Cubic MgNiCr4O8 from first principles

The starting structure is that of NiCr2O4 (I4_1/amd), with half of the Ni replaced by Mg in one ordered arrangement.

Method
Quantum ESPRESSO relaxed the cell in PBEsol, with GBRV 1.5 ultrasoft PBEsol pseudopotentials, cutoffs of 45 Ry for the orbitals and 360 Ry for the density, and Gaussian smearing of 0.1 eV. That geometry also served for rSCAN (VASP). A copy was also relaxed with the machine-learned potential PET-OMat-S.

Computing times, on virtual CPUs of a shared server
Method | k-points | One run
PBEsol (Quantum ESPRESSO) | 8×8×8 | 3.8 min on 8 CPUs
rSCAN (VASP) | 8×8×8 | not given
HSE06 (VASP) | 4×4×4 | not given
PET-OMat-S | n/a | under 1 s on 1 CPU
One run is the wall time to compute the 14-atom cell from scratch, at fixed geometry with those k-points, plus any analysis of its bands, orbitals and charges, which differs between methods.

PBEsol often misses the gap of magnetic compounds like this one. Bulk MgNiCr4O8 was computed with parallel spins. At its relaxed geometry under PBEsol, one antiparallel start ends within 15 meV per magnetic atom, so the true order is left open. The k-mesh alone can make changes of about 3% in the density of states, so its trend here is hardly resolved.

Properties
Property | Method and value
Formation energy (eV/atom) | PBEsol gives −1.893
Spin moment per atom (μB) | PBEsol gives 0.92, rSCAN gives 1.01
Volume per atom (Å³) | PBEsol gives 10.17, PET-OMat-S gives 10.88
Bulk modulus (GPa) | PET-OMat-S gives 169

It has no band gap in PBEsol, and the states at the Fermi level are mainly Ni d and Cr d. In VASP, PBEsol gives a spin moment per atom of 0.84 μB.

Stability
At 0 K, PET-OMat-S finds no imaginary vibration at the zone centre.

Structure
data_MgNiCr4O8
_symmetry_space_group_name_H-M 'F-43m'
_symmetry_Int_Tables_number 216
_cell_length_a 8.289
_cell_length_b 8.289
_cell_length_c 8.289
_cell_angle_alpha 90
_cell_angle_beta 90
_cell_angle_gamma 90
loop_
_atom_site_label
_atom_site_fract_x
_atom_site_fract_y
_atom_site_fract_z
O1 0.1128 0.1128 0.3872
O2 0.1372 0.1372 0.8628
Mg1 0 0 0
Cr1 0.125 0.125 0.625
Ni1 0.25 0.25 0.25